Relaxed structures: VW3

Superlattices of VW3 and CrW3 were built with (001) interfaces. Each has n planes of V and then n of Cr, and n was varied. Indices refer to the conventional cell of the ordered crystal (Immm). On the cubic axes of the simpler crystal in which V and W aren't told apart, (001) is of the type {110}. Each stands free: its atoms and lattice relaxed, so the two kinds of layer share one in-plane lattice. The two pure crystals are given unstrained, in the same structure.

VCrW6 (Pmmm), 1 + 1 superlattice, relaxed in PBEsol (GPAW):
{"group": "Pmmm", "cell": {"a": 3.105, "b": 4.386, "c": 8.721}, "sites": [["Cr", "1a", 0, 0, 0], ["V", "1h", 0.5, 0.5, 0.5], ["W", "1c", 0, 0, 0.5], ["W", "1f", 0.5, 0.5, 0], ["W", "2r", 0, 0.5, 0.2501], ["W", "2s", 0.5, 0, 0.2456]]}

VCrW6 (Pmmn), 2 + 2 superlattice, relaxed in PBEsol (GPAW):
{"group": "Pmmn", "origin": 2, "cell": {"a": 3.101, "b": 4.391, "c": 17.45}, "sites": [["Cr", "2a", 0.25, 0.25, 0.1238], ["V", "2a", 0.25, 0.25, 0.6262], ["W", "2a", 0.25, 0.25, 0.3741], ["W", "2a", 0.25, 0.25, 0.8758], ["W", "2b", 0.25, 0.75, 0.2491], ["W", "2b", 0.25, 0.75, 0.4995], ["W", "2b", 0.25, 0.75, 0.753], ["W", "2b", 0.25, 0.75, 0.9981]]}

CrW3 (Immm), relaxed in PBEsol (GPAW):
{"group": "Immm", "cell": {"a": 3.092, "b": 4.374, "c": 8.683}, "sites": [["Cr", "2a", 0, 0, 0], ["W", "2c", 0, 0, 0.5], ["W", "4j", 0, 0.5, 0.2531]]}
